Relaxed structures: Rh2NiSn

Films of Rh2NiSn with (110) faces were cut to different thicknesses. Each has the bulk's composition, and bare surfaces. The in-plane lattice was held at the bulk's, and all atoms relaxed.

Rh2NiSn (Fm-3m), spin-polarized, relaxed in PBEsol:
{"group": "Fm-3m", "cell": {"a": 6.107}, "sites": [["Ni", "4a", 0, 0, 0], ["Rh", "8c", 0.25, 0.25, 0.25], ["Sn", "4b", 0, 0, 0.5]]}

The (110) surface of Rh2NiSn (Fm-3m), 4.3 Å film, spin-polarized, relaxed in PBEsol:
8
Lattice="4.3185 0 0 0 6.1072 0 0 0 15.1592" pbc="T T F"
Sn 2.159 0 6.225
Ni 2.159 3.054 6.595
Rh 0 1.63 6.656
Rh 0 4.477 6.656
Rh 2.159 1.424 8.503
Rh 2.159 4.683 8.503
Ni 0 0 8.564
Sn 0 3.054 8.934

The (110) surface of Rh2NiSn (Fm-3m), 6.5 Å film, spin-polarized, relaxed in PBEsol:
12
Lattice="4.3185 0 0 0 6.1072 0 0 0 17.3185" pbc="T T F"
Sn 2.159 0 6.291
Rh 0 1.524 6.618
Ni 2.159 3.054 6.642
Rh 0 4.584 6.618
Ni 0 0 8.659
Rh 2.159 1.403 8.659
Sn 0 3.054 8.659
Rh 2.159 4.704 8.659
Rh 0 1.524 10.701
Ni 2.159 3.054 10.677
Rh 0 4.584 10.701
Sn 2.159 0 11.028

The (110) surface of Rh2NiSn (Fm-3m), 8.6 Å film, spin-polarized, relaxed in PBEsol:
16
Lattice="4.3185 0 0 0 6.1072 0 0 0 19.4777" pbc="T T F"
Sn 2.159 0 6.311
Ni 2.159 3.054 6.51
Rh 0 1.58 6.635
Rh 0 4.527 6.635
Rh 2.159 1.512 8.588
Rh 2.159 4.596 8.588
Ni 0 0 8.656
Sn 0 3.054 8.769
Sn 2.159 0 10.709
Ni 2.159 3.054 10.822
Rh 0 1.542 10.889
Rh 0 4.565 10.889
Rh 2.159 1.473 12.843
Rh 2.159 4.634 12.843
Ni 0 0 12.967
Sn 0 3.054 13.167
